Relaxed structures: CuSn3O4

The amount of Al in CuSn3O4 was varied, by putting it in place of one Sn atom (site 3 of 3) in cells of 32 and 16 atoms. In each cell the atoms and the lattice relaxed.

CuSn3O4 (P4mm), relaxed in r2SCAN+rVV10 (VASP):
{"group": "P4mm", "cell": {"a": 3.803, "c": 8.998}, "sites": [["Cu", "1a", 0, 0, 0.063], ["O", "2c", 0, 0.5, 0.0233], ["O", "2c", 0, 0.5, 0.4985], ["Sn", "1a", 0, 0, 0.6265], ["Sn", "1b", 0.5, 0.5, 0.3687], ["Sn", "1b", 0.5, 0.5, 0.8982]]}

CuSn3O4 (P4mm), relaxed in LDA (CP2K):
{"group": "P4mm", "cell": {"a": 3.779, "c": 8.802}, "sites": [["Cu", "1a", 0, 0, 0.0693], ["O", "2c", 0, 0.5, 0.0273], ["O", "2c", 0, 0.5, 0.4954], ["Sn", "1a", 0, 0, 0.6245], ["Sn", "1b", 0.5, 0.5, 0.3624], ["Sn", "1b", 0.5, 0.5, 0.8985]]}

Al substituting for Sn (site 3 of 3) in CuSn3O4 (P4mm), 8.33% Al, relaxed in r2SCAN+rVV10 (VASP):
{"group": "I4mm", "cell": {"a": 7.643, "c": 17.914}, "sites": [["Al", "2a", 0, 0, 0.7734], ["Cu", "8c", 0.2476, 0.2476, 0.2786], ["O", "8d", 0, 0.2388, 0.7652], ["O", "8d", 0, 0.2478, 0.9957], ["O", "8d", 0, 0.2506, 0.4946], ["O", "8d", 0, 0.2511, 0.2585], ["Sn", "2a", 0, 0, 0.1955], ["Sn", "2a", 0, 0, 0.4286], ["Sn", "2a", 0, 0, 0.9367], ["Sn", "4b", 0, 0.5, 0.1986], ["Sn", "4b", 0, 0.5, 0.4295], ["Sn", "8c", 0.2477, 0.2477, 0.5597]]}

Al substituting for Sn (site 3 of 3) in CuSn3O4 (P4mm), 8.33% Al, relaxed in rev-vdW-DF2 (VASP):
{"group": "I4mm", "cell": {"a": 7.724, "c": 18.122}, "sites": [["Al", "2a", 0, 0, 0.7735], ["Cu", "8c", 0.2476, 0.2476, 0.2796], ["O", "8d", 0, 0.2381, 0.7662], ["O", "8d", 0, 0.2475, 0.9946], ["O", "8d", 0, 0.2509, 0.4942], ["O", "8d", 0, 0.2513, 0.26], ["Sn", "2a", 0, 0, 0.1962], ["Sn", "2a", 0, 0, 0.4281], ["Sn", "2a", 0, 0, 0.9354], ["Sn", "4b", 0, 0.5, 0.1991], ["Sn", "4b", 0, 0.5, 0.4284], ["Sn", "8c", 0.2483, 0.2483, 0.5583]]}

Al substituting for Sn (site 3 of 3) in CuSn3O4 (P4mm), 8.33% Al, relaxed in LDA (CP2K):
{"group": "I4mm", "cell": {"a": 7.591, "c": 17.632}, "sites": [["Al", "2a", 0, 0, 0.7751], ["Cu", "8c", 0.2474, 0.2474, 0.2807], ["O", "8d", 0, 0.2395, 0.767], ["O", "8d", 0, 0.2474, 0.9943], ["O", "8d", 0, 0.2508, 0.4943], ["O", "8d", 0, 0.2513, 0.2592], ["Sn", "2a", 0, 0, 0.1942], ["Sn", "2a", 0, 0, 0.4271], ["Sn", "2a", 0, 0, 0.9351], ["Sn", "4b", 0, 0.5, 0.1975], ["Sn", "4b", 0, 0.5, 0.4272], ["Sn", "8c", 0.2486, 0.2486, 0.5592]]}

Al substituting for Sn (site 3 of 3) in CuSn3O4 (P4mm), 16.7% Al, relaxed in r2SCAN+rVV10 (VASP):
{"group": "I4mm", "cell": {"a": 5.441, "c": 17.48}, "sites": [["Al", "2a", 0, 0, 0.5171], ["Cu", "4b", 0, 0.5, 0.0259], ["O", "8c", 0.2389, 0.2389, 0.5099], ["O", "8c", 0.2485, 0.2485, 0.7422], ["Sn", "2a", 0, 0, 0.1738], ["Sn", "2a", 0, 0, 0.6816], ["Sn", "2a", 0, 0, 0.9499], ["Sn", "4b", 0, 0.5, 0.3085]]}

Al substituting for Sn (site 3 of 3) in CuSn3O4 (P4mm), 16.7% Al, relaxed in rev-vdW-DF2 (VASP):
{"group": "I4mm", "cell": {"a": 5.502, "c": 17.703}, "sites": [["Al", "2a", 0, 0, 0.5174], ["Cu", "4b", 0, 0.5, 0.0262], ["O", "8c", 0.238, 0.238, 0.5112], ["O", "8c", 0.2483, 0.2483, 0.7417], ["Sn", "2a", 0, 0, 0.1731], ["Sn", "2a", 0, 0, 0.681], ["Sn", "2a", 0, 0, 0.9505], ["Sn", "4b", 0, 0.5, 0.3071]]}

Al substituting for Sn (site 3 of 3) in CuSn3O4 (P4mm), 16.7% Al, relaxed in LDA (CP2K):
{"group": "I4mm", "cell": {"a": 5.406, "c": 17.228}, "sites": [["Al", "2a", 0, 0, 0.5184], ["Cu", "4b", 0, 0.5, 0.0273], ["O", "8c", 0.2396, 0.2396, 0.5112], ["O", "8c", 0.2483, 0.2483, 0.7415], ["Sn", "2a", 0, 0, 0.1714], ["Sn", "2a", 0, 0, 0.6807], ["Sn", "2a", 0, 0, 0.9481], ["Sn", "4b", 0, 0.5, 0.308]]}
